Relaxed structures: Ta8Nb2MoW

In Ta8Nb2MoW, every W atom was replaced by V, Cr or Mn. Each began in the structure of Ta8Nb2MoW, and the atoms and the lattice relaxed within its symmetry.

Ta8Nb2VMo (I4/mmm), relaxed in PBEsol (GPAW):
{"group": "I4/mmm", "cell": {"a": 4.586, "c": 19.497}, "sites": [["Mo", "2b", 0, 0, 0.5], ["Nb", "4d", 0, 0.5, 0.25], ["Ta", "4e", 0, 0, 0.1652], ["Ta", "4e", 0, 0, 0.333], ["Ta", "8g", 0, 0.5, 0.0787], ["V", "2a", 0, 0, 0]]}

Ta8Nb2CrMo (I4/mmm), relaxed in PBEsol (GPAW):
{"group": "I4/mmm", "cell": {"a": 4.559, "c": 19.529}, "sites": [["Cr", "2a", 0, 0, 0], ["Mo", "2b", 0, 0, 0.5], ["Nb", "4d", 0, 0.5, 0.25], ["Ta", "4e", 0, 0, 0.1656], ["Ta", "4e", 0, 0, 0.3333], ["Ta", "8g", 0, 0.5, 0.0777]]}

Ta8Nb2MnMo (I4/mmm), relaxed in PBEsol (GPAW):
{"group": "I4/mmm", "cell": {"a": 4.543, "c": 19.55}, "sites": [["Mn", "2a", 0, 0, 0], ["Mo", "2b", 0, 0, 0.5], ["Nb", "4d", 0, 0.5, 0.25], ["Ta", "4e", 0, 0, 0.166], ["Ta", "4e", 0, 0, 0.3337], ["Ta", "8g", 0, 0.5, 0.0775]]}
